Relaxed structures: ZnS

Shear strain was applied to ZnS between [1-100] and [0001]. The strain is the decrease of the right angle between them, in hundredths of a radian. Only the atoms relaxed in the strained cells.

ZnS (R3m), +1.12% shear strain between [1-100] and [0001], relaxed in PBEsol (VASP):
10
Lattice="3.2792 0.0184 1.8937 -3.2797 -0.0184 1.8933 2.0996 -15.4802 0.0001" pbc="T T T"
S 3.194 -14.702 1.894
Zn 3.213 -12.377 1.894
S -1.162 -11.623 1.894
Zn -1.143 -9.304 1.894
S 1.041 -8.515 1.894
Zn 1.061 -6.19 1.893
S -1.127 -5.424 1.893
Zn -1.107 -3.104 1.893
S 3.263 -2.305 1.893
Zn -3.275 -0.022 1.893

ZnS (R3m), +2.25% shear strain between [1-100] and [0001], relaxed in PBEsol (VASP):
10
Lattice="3.2792 0.0369 1.8937 -3.2797 -0.0369 1.8933 2.012 -15.4678 0.0001" pbc="T T T"
S 3.107 -14.683 1.894
Zn 3.145 -12.359 1.894
S -1.231 -11.629 1.894
Zn -1.191 -9.31 1.894
S 0.99 -8.509 1.894
Zn 1.03 -6.184 1.893
S -1.16 -5.43 1.893
Zn -1.122 -3.11 1.893
S 3.246 -2.286 1.893
Zn -3.272 -0.04 1.893

ZnS (R3m), +3.38% shear strain between [1-100] and [0001], relaxed in PBEsol (VASP):
{"group": "Cm", "cell": {"a": 6.56, "b": 3.787, "c": 15.575, "beta": 96.13}, "sites": [["S", "2a", 0.0179, 0.5, 0.55], ["S", "2a", 0.0516, 0, 0.1499], ["S", "2a", 0.2844, 0.5, 0.3497], ["S", "2a", 0.3186, 0, 0.9501], ["S", "2a", 0.4181, 0.5, 0.7498], ["Zn", "2a", 0.2319, 0.5, 0.1999], ["Zn", "2a", 0.2654, 0, 0.8001], ["Zn", "2a", 0.3648, 0.5, 0.6001], ["Zn", "2a", 0.4648, 0, 0.4], ["Zn", "2a", 0.4987, 0.5, 0.0002]]}
